Relaxed structures: Ca3NiAl3Si2

Films of Ca3NiAl3Si2 with (10-10) faces were cut to different thicknesses. Each has the bulk's composition, and bare surfaces. Indices refer to the conventional cell of the ordered crystal (P-62m). The in-plane lattice was held at the bulk's, and all atoms relaxed.

Ca3NiAl3Si2 (P-62m), relaxed in PBEsol:
{"group": "P-62m", "cell": {"a": 6.817, "c": 4.261}, "sites": [["Al", "3g", 0, 0.7672, 0.5], ["Ca", "3f", 0, 0.417, 0], ["Ni", "1a", 0, 0, 0], ["Si", "2d", "1/3", "2/3", 0.5]]}

Ca3NiAl3Si2 (P-62m), relaxed in r2SCAN+rVV10:
{"group": "P-62m", "cell": {"a": 6.843, "c": 4.298}, "sites": [["Al", "3g", 0, 0.7679, 0.5], ["Ca", "3f", 0, 0.4168, 0], ["Ni", "1a", 0, 0, 0], ["Si", "2d", "1/3", "2/3", 0.5]]}

The (10-10) surface of Ca3NiAl3Si2 (P-62m), 5.9 Å film, relaxed in r2SCAN:
9
Lattice="6.8593 0 0 0 4.3083 0 0 0 17.9238" pbc="T T F"
Ca 4.869 0 6.389
Si 0.023 2.154 6.875
Al 2.547 2.154 7.642
Ca 0.578 0 8.962
Ni 3.49 0 8.962
Al 5.062 2.154 8.962
Al 2.547 2.154 10.282
Si 0.023 2.154 11.049
Ca 4.869 0 11.534

The (10-10) surface of Ca3NiAl3Si2 (P-62m), 5.9 Å film, relaxed in PBEsol:
9
Lattice="6.8171 0 0 0 4.2606 0 0 0 17.9238" pbc="T T F"
Ca 4.823 0 6.415
Si 0.017 2.13 6.887
Al 2.541 2.13 7.64
Ca 0.576 0 8.962
Ni 3.477 0 8.962
Al 5.044 2.13 8.962
Al 2.541 2.13 10.284
Si 0.017 2.13 11.037
Ca 4.823 0 11.509

The (10-10) surface of Ca3NiAl3Si2 (P-62m), 5.9 Å film, relaxed in r2SCAN+rVV10:
9
Lattice="6.8426 0 0 0 4.2981 0 0 0 17.9238" pbc="T T F"
Ca 4.851 0 6.39
Si 0.027 2.149 6.878
Al 2.543 2.149 7.643
Ca 0.575 0 8.962
Ni 3.487 0 8.962
Al 5.046 2.149 8.962
Al 2.543 2.149 10.281
Si 0.027 2.149 11.045
Ca 4.851 0 11.534

The (10-10) surface of Ca3NiAl3Si2 (P-62m), 11.8 Å film, relaxed in r2SCAN:
18
Lattice="6.8593 0 0 0 4.3083 0 0 0 23.8275" pbc="T T F"
Ca 4.894 0 6.4
Si 0.004 2.154 6.956
Al 2.536 2.154 7.713
Ca 0.567 0 8.918
Ni 3.455 0 8.89
Al 5.048 2.154 8.856
Al 2.646 2.154 10.366
Si 0.006 2.154 10.956
Ca 4.85 0 11.366
Ca 1.42 0 12.462
Si 3.436 2.154 12.871
Al 6.076 2.154 13.461
Ni 0.026 0 14.938
Ca 3.997 0 14.909
Al 1.619 2.154 14.971
Al 5.965 2.154 16.114
Si 3.434 2.154 16.872
Ca 1.465 0 17.428

The (10-10) surface of Ca3NiAl3Si2 (P-62m), 11.8 Å film, relaxed in PBEsol:
18
Lattice="6.8171 0 0 0 4.2606 0 0 0 23.8275" pbc="T T F"
Ca 4.842 0 6.44
Si 0.002 2.13 6.975
Al 2.524 2.13 7.72
Ca 0.565 0 8.934
Ni 3.439 0 8.919
Al 5.024 2.13 8.89
Al 2.632 2.13 10.374
Si 0.009 2.13 10.953
Ca 4.825 0 11.38
Ca 1.416 0 12.447
Si 3.417 2.13 12.875
Al 6.041 2.13 13.454
Ni 0.031 0 14.908
Ca 3.973 0 14.893
Al 1.615 2.13 14.938
Al 5.932 2.13 16.108
Si 3.41 2.13 16.852
Ca 1.433 0 17.388

The (10-10) surface of Ca3NiAl3Si2 (P-62m), 11.8 Å film, relaxed in r2SCAN+rVV10:
18
Lattice="6.8426 0 0 0 4.2981 0 0 0 23.8275" pbc="T T F"
Ca 4.874 0 6.405
Si 0.007 2.149 6.961
Al 2.531 2.149 7.717
Ca 0.566 0 8.925
Ni 3.448 0 8.9
Al 5.036 2.149 8.865
Al 2.64 2.149 10.369
Si 0.008 2.149 10.957
Ca 4.84 0 11.369
Ca 1.418 0 12.458
Si 3.429 2.149 12.871
Al 6.062 2.149 13.459
Ni 0.027 0 14.927
Ca 3.987 0 14.903
Al 1.615 2.149 14.962
Al 5.952 2.149 16.111
Si 3.428 2.149 16.867
Ca 1.452 0 17.422

The (10-10) surface of Ca3NiAl3Si2 (P-62m), 17.7 Å film, relaxed in r2SCAN:
27
Lattice="6.8593 0 0 0 4.3083 0 0 0 29.7313" pbc="T T F"
Ca 4.898 0 6.401
Si 0.011 2.154 6.955
Al 2.545 2.154 7.705
Ca 0.567 0 8.907
Ni 3.457 0 8.906
Al 5.05 2.154 8.86
Al 2.646 2.154 10.359
Si 0.003 2.154 10.936
Ca 4.87 0 11.386
Ca 1.406 0 12.423
Si 3.43 2.154 12.879
Al 6.054 2.154 13.492
Ca 3.995 0 14.866
Ni 6.851 0 14.866
Al 1.586 2.154 14.866
Al 6.054 2.154 16.239
Si 3.43 2.154 16.853
Ca 1.406 0 17.309
Ca 4.87 0 18.345
Si 0.003 2.154 18.796
Al 2.646 2.154 19.372
Ca 0.567 0 20.824
Ni 3.457 0 20.826
Al 5.05 2.154 20.872
Al 2.545 2.154 22.026
Si 0.011 2.154 22.776
Ca 4.898 0 23.331

The (10-10) surface of Ca3NiAl3Si2 (P-62m), 17.7 Å film, relaxed in PBEsol:
27
Lattice="6.8171 0 0 0 4.2606 0 0 0 29.7313" pbc="T T F"
Ca 4.845 0 6.455
Si 0.007 2.13 6.991
Al 2.531 2.13 7.726
Ca 0.562 0 8.94
Ni 3.439 0 8.946
Al 5.024 2.13 8.906
Al 2.63 2.13 10.382
Si 0.004 2.13 10.952
Ca 4.843 0 11.411
Ca 1.403 0 12.43
Si 3.413 2.13 12.894
Al 6.019 2.13 13.494
Ca 3.973 0 14.866
Ni 6.812 0 14.866
Al 1.583 2.13 14.866
Al 6.019 2.13 16.237
Si 3.413 2.13 16.838
Ca 1.403 0 17.302
Ca 4.843 0 18.321
Si 0.004 2.13 18.779
Al 2.63 2.13 19.349
Ca 0.562 0 20.792
Ni 3.439 0 20.785
Al 5.024 2.13 20.825
Al 2.531 2.13 22.005
Si 0.007 2.13 22.74
Ca 4.845 0 23.276

The (10-10) surface of Ca3NiAl3Si2 (P-62m), 17.7 Å film, relaxed in r2SCAN+rVV10:
27
Lattice="6.8426 0 0 0 4.2981 0 0 0 29.7313" pbc="T T F"
Ca 4.877 0 6.41
Si 0.013 2.149 6.964
Al 2.539 2.149 7.714
Ca 0.565 0 8.919
Ni 3.449 0 8.92
Al 5.038 2.149 8.873
Al 2.64 2.149 10.367
Si 0.004 2.149 10.942
Ca 4.86 0 11.395
Ca 1.405 0 12.426
Si 3.423 2.149 12.883
Al 6.041 2.149 13.494
Ca 3.986 0 14.866
Ni 6.835 0 14.866
Al 1.583 2.149 14.866
Al 6.041 2.149 16.238
Si 3.423 2.149 16.848
Ca 1.405 0 17.305
Ca 4.86 0 18.337
Si 0.004 2.149 18.789
Al 2.64 2.149 19.364
Ca 0.565 0 20.813
Ni 3.449 0 20.811
Al 5.038 2.149 20.858
Al 2.539 2.149 22.017
Si 0.013 2.149 22.767
Ca 4.877 0 23.321
